Crystal record: ScVCr2O6 (R3)

The starting structure is a calculated one from the Alexandria database (agm004952010).

Method
Structure relaxed by r2SCAN in the program VASP. Also run on that structure: the hybrid HSE06 (VASP). Relaxed separately: PBEsol (VASP).

Computing times, on virtual CPUs of a shared Intel Xeon server
Method | k-points | One run
r2SCAN (VASP) | 8×8×8 | not given
PBEsol (VASP) | 8×8×8 | not given
MS-PBEl (VASP) | 8×8×8 | not given
LAK (VASP) | 8×8×8 | not given
HSE06 (VASP) | 5×5×5 | not given
HSE06+BSE (VASP) | 6×6×6 | not given
PBEsol+DMFT (w2dynamics) | 8×8×8 | 33 min on 8 CPUs
One run is the wall time to compute the 10-atom cell from scratch, at fixed geometry with those k-points, plus any analysis of its bands, orbitals and charges, which differs between methods. The time of a method with +BSE in its name includes its semilocal bands and screening, but not the run whose gap it borrows. DMFT's k-points and times are for primitive cells, which can have fewer atoms, and one run covers its bands and all the iterations of its loop.

Optical values are for the mean permittivity over polarisations, from direct transitions, broadened by 0.1 eV or more, and lack excitons, local fields and phonons. They have a k-mesh of their own (12×12×12), which can leave them a few per cent off. For HSE06 they come from the transitions of r2SCAN, all moved by the difference between the direct gaps, which can jump by a few tenths of an eV where that gap changes its k-point or its bands. The onset of absorption is not the band gap. In tests on known crystals, it was typically 23% too low in PBEsol and 8% too low in r2SCAN, but 9% too high with the hybrid HSE06. Where d or f shells are partly filled, semilocal DFT can put their empty levels several eV too low, or make an insulator a metal, and the spectrum is then far off. In tests on transparent crystals, the index at 589 nm was typically 11% too high in PBEsol and 6% too high in r2SCAN, and 3 or 4% off with the hybrid HSE06. Bulk ScVCr2O6 was computed with parallel spins. At its relaxed geometry under PBEsol, the lower of two antiparallel starts ends about 50 meV per magnetic atom lower, so the moment, gap and stability given are not the ground state's.

Structure
The crystal is trigonal (R3). Its primitive cell in extended XYZ format, in Å:
10
Lattice="2.5524 1.4736 4.5744 -2.5524 1.4736 4.5744 0 -2.9473 4.5744" pbc="T T T"
O -0.817 1.605 7.619
O 1.798 -0.095 7.619
O -0.981 -1.51 7.619
O 0.839 -1.26 5.37
O -1.511 -0.097 5.37
O 0.672 1.356 5.37
Sc 0 0 0.008
V 0 0 6.763
Cr 0 0 10.905
Cr 0 0 3.983

Sc has 6 O at 2.04 to 2.20 Å; V has 6 O at 1.99 to 2.06 Å; Cr has 6 O at 1.98 to 2.05 Å.

Stability
At 0 K, the machine-learned potential MACE-MPA-0 finds no imaginary vibration in a supercell of 80 atoms.

Properties
Property | r2SCAN | HSE06 | PBEsol
Band gap (eV) | 0.98 | 3.23 | 0.12
Formation energy (eV/atom) | −2.818 | n/a | −2.452
Spin moment per atom (μB) | 0.80 | 0.80 | 0.80
Volume per atom (Å³) | 10.32 | n/a | 10.11
Onset of strong absorption (10 per μm), in eV | 2.43 | 3.66 | 0.87
Reflectance at 589 nm (%) | 20.0 | 15.2 | 25.8

In r2SCAN the valence edge is mainly V d; the conduction edge is mainly V d. Dynamical mean-field theory (PBEsol+DMFT in w2dynamics; U = 5.7 eV and J = 0.7 eV on Cr d; U = 5.8 eV and J = 0.64 eV on V d; a static U of 8 eV on O p) describes the paramagnet at 600 K. Such results depend on U and J, and a gap is typically 0.6 eV off. The paramagnet is an insulator, whose states are 84% V and Cr d just below the gap and 90% just above. It has a gap of about 1.3 eV and unscreened d moments of up to 2.9 μB. Excitons were added by the Bethe-Salpeter equation (HSE06+BSE, in VASP), on r2SCAN bands moved rigidly to the gap of HSE06. In tests, such excitons' binding energies lay 10 to 90% above those of published calculations. The ions are held still. In a polar crystal their screening weakens the real binding, at times severalfold if it is well under 1 eV. In a magnet the binding energy is rough, and excitons that flip a spin are left out. In HSE06+BSE, the lowest direct exciton's binding energy is 2.32 eV. The binding energy counts from the smallest direct gap, and that exciton is dark or weak.